Crystal record: Mg3In2Ga (Cmmm)

The starting structure is a calculated one from the Alexandria database (agm005663627).

How was it computed?
The geometry is from r2SCAN (our DFT code, 500 eV cutoff) under symmetry constraints. Values from PBEsol (our DFT code) and the machine-learned potential SevenNet-l3i5 follow a separate relaxation.

Computing times, on virtual CPUs of a shared AMD EPYC server
Method | k-points | One run
r2SCAN (our DFT code) | 7×7×4 | 88 s on 1 CPU
r2SCAN (VASP) | 7×7×4 | not given
PBEsol (our DFT code) | 7×7×4 | 61 s on 1 CPU
r2SCAN+SOC (our DFT code) | 7×7×4 | 63 s on 4 CPUs
HSE06 (our DFT code) | 7×7×4 | 2.2 min on 8 CPUs
HSEsol (our DFT code) | 7×7×4 | 79 s on 8 CPUs
SevenNet-l3i5 | n/a | under 1 s on 1 CPU
One run is the wall time to compute the 12-atom cell from scratch, at fixed geometry with those k-points, plus any analysis of its bands, orbitals and charges, which differs between methods.

The density of states is a broadened average over interpolated bands, and can be 20% or more from the value at the Fermi level itself.

Where are the atoms?
Orthorhombic, Cmmm (No. 65), with a = 4.486 Å, b = 13.391 Å, c = 8.514 Å
Mg 4k (0, 0, 0.259), 8n (0, 0.3301, 0.266)
Ga 4j (0, 0.1684, 1/2)
In 2b (0, 1/2, 0), 2c (0, 1/2, 1/2), 4i (0, 0.1669, 0)

What does the calculation predict?
Property | r2SCAN | PBEsol | SevenNet-l3i5
Formation energy (eV/atom) | −0.119 | −0.119 | −0.096
Volume per atom (Å³) | 21.31 | 21.22 | 22.21
Bulk modulus (GPa) | n/a | 46 | 41
Density of states within 0.4 eV of E_F (states/eV per atom) | 0.34 | 0.37 | n/a
Highest phonon at Γ (cm⁻¹) | n/a | 221 | 197

It has no band gap in r2SCAN. It has none in HSE06 or HSEsol either.

What is known of its stability?
At 0 K, PBEsol finds no imaginary vibration at the zone centre.